Relaxed structures: Ca2N

In Ca2N, every N atom was replaced by C, O or P. Each began in the structure of Ca2N, and the atoms and the lattice relaxed within its symmetry.

Ca2N (R-3m), relaxed in PBE+D3(BJ) (Quantum ESPRESSO):
{"group": "R-3m", "cell": {"a": 3.562, "c": 18.776}, "sites": [["Ca", "6c", 0, 0, 0.2666], ["N", "3a", 0, 0, 0]]}

Ca2N (R-3m), relaxed in LDA (VASP):
{"group": "R-3m", "cell": {"a": 3.513, "c": 18.774}, "sites": [["Ca", "6c", 0, 0, 0.2674], ["N", "3a", 0, 0, 0]]}

Ca2O (R-3m), relaxed in PBE+D3(BJ) (Quantum ESPRESSO):
{"group": "R-3m", "cell": {"a": 3.511, "c": 17.632}, "sites": [["Ca", "6c", 0, 0, 0.2555], ["O", "3a", 0, 0, 0]]}

Ca2O (R-3m), relaxed in LDA (VASP):
{"group": "R-3m", "cell": {"a": 3.447, "c": 17.505}, "sites": [["Ca", "6c", 0, 0, 0.2568], ["O", "3a", 0, 0, 0]]}

Ca2P (R-3m), relaxed in PBE+D3(BJ) (Quantum ESPRESSO):
{"group": "R-3m", "cell": {"a": 4.157, "c": 19.644}, "sites": [["Ca", "6c", 0, 0, 0.2592], ["P", "3a", 0, 0, 0]]}

Ca2P (R-3m), relaxed in LDA (VASP):
{"group": "R-3m", "cell": {"a": 4.111, "c": 19.794}, "sites": [["Ca", "6c", 0, 0, 0.2606], ["P", "3a", 0, 0, 0]]}

Ca2O (R-3m), held on the lattice of Ca2N, relaxed in PBE+D3(BJ) (Quantum ESPRESSO):
{"group": "R-3m", "cell": {"a": 3.562, "c": 18.776}, "sites": [["Ca", "6c", 0, 0, 0.2578], ["O", "3a", 0, 0, 0]]}

Ca2O (R-3m), held on the lattice of Ca2N, relaxed in LDA (VASP):
{"group": "R-3m", "cell": {"a": 3.513, "c": 18.776}, "sites": [["Ca", "6c", 0, 0, 0.2599], ["O", "3a", 0, 0, 0]]}
